Computed properties of Al5H9 (I4mm)

This crystal was derived from B5H9 (I4mm) by replacing B by Al.

rev-vdW-DF2: plane-wave DFT (VASP), gave the structure
HSE06+D3(BJ): hybrid DFT (VASP), at the rev-vdW-DF2 geometry
r2SCAN+D3(BJ): meta-GGA DFT (VASP), relaxed for itself

Computing times, on virtual CPUs of a shared Intel Xeon server
Method | k-points | One run
rev-vdW-DF2 (VASP) | 6×6×6 | 3.2 min on 1 CPU
r2SCAN+D3(BJ) (VASP) | 6×6×6 | 3.4 min on 1 CPU
HSE06+D3(BJ) (VASP) | 3×3×3 | 4.3 min on 1 CPU
DD-RSH-CAM (VASP) | 3×3×3 | 3 min on 1 CPU
HSE06+BSE (VASP) | 5×5×5 | 18 min on 16 CPUs
One run is the wall time to compute the 14-atom cell from scratch, at fixed geometry with those k-points, plus any analysis of its bands, orbitals and charges, which differs between methods. One run of DD-RSH-CAM (VASP) leaves out the run for its permittivity. The time of a method with +BSE in its name includes its semilocal bands and screening, but not the run whose gap it borrows.

A machine-learned potential finds that this structure, once disturbed, distorts and gains at least 62 meV per atom. Optical values are for the mean permittivity over polarisations, from direct transitions, broadened by 0.1 eV or more, and lack excitons, local fields and phonons. They have a k-mesh of their own (10×10×10), which can leave them a few per cent off. For HSE06+D3(BJ) they come from the transitions of rev-vdW-DF2, all moved by the difference between the direct gaps, which can jump by a few tenths of an eV where that gap changes its k-point or its bands. The onset of absorption is not the band gap. In tests on known crystals, it was typically 23% too low in PBEsol and 8% too low in r2SCAN, but 9% too high with the hybrid HSE06.

The crystal is tetragonal (I4mm). Its primitive cell in extended XYZ format, in Å:
14
Lattice="-4.489 4.489 3.1107 4.489 -4.489 3.1107 4.489 4.489 -3.1107" pbc="T T T"
H 0 0 2.24
H 1.25 1.25 4.02
H 1.25 -1.25 4.02
H 3.239 3.239 0.909
H -1.25 1.25 4.02
H 4.489 -1.024 1.846
H -1.024 4.489 1.846
H 4.489 1.024 1.846
H 1.024 4.489 1.846
Al 0 0 0.661
Al 4.489 -2.599 1.977
Al -2.599 4.489 1.977
Al 4.489 2.599 1.977
Al 2.599 4.489 1.977

Method | Band gap (eV) | Formation energy (eV/atom) | Volume per atom (Å³) | Onset of strong absorption (10 per μm), in eV
rev-vdW-DF2 | 2.15 | 0.210 | 17.91 | 2.93
HSE06+D3(BJ) | 2.88 | n/a | n/a | 3.55
r2SCAN+D3(BJ) | 2.40 | 0.233 | 17.84 | 3.18

In rev-vdW-DF2 the gap is indirect; the valence edge is mainly Al p; the conduction edge is mainly H s and Al p. The hybrid DD-RSH-CAM in the program VASP disagrees on the band gap, giving 3.82 eV. RPA@r2SCAN in the program VASP has no result, as it didn't converge within the allowed steps. Excitons were added by the Bethe-Salpeter equation (HSE06+BSE, in VASP), on r2SCAN bands moved rigidly to the gap of HSE06+D3(BJ). In tests, such excitons' binding energies lay 10 to 90% above those of published calculations. The ions are held still. In a polar crystal their screening weakens the real binding, at times severalfold if it is well under 1 eV. HSE06's gap is often 1 to 3 eV too narrow in a wide-gap crystal, and about 1 eV in a thin film, which puts the excitons too low by as much, and an index up to 15% too high. In HSE06+BSE, the lowest direct exciton's binding energy is 1.27 eV and the lowest bright exciton's energy is 1.92 eV. The binding energy counts from the smallest direct gap, and that exciton is bright.

In rev-vdW-DF2 it is unstable against its elements.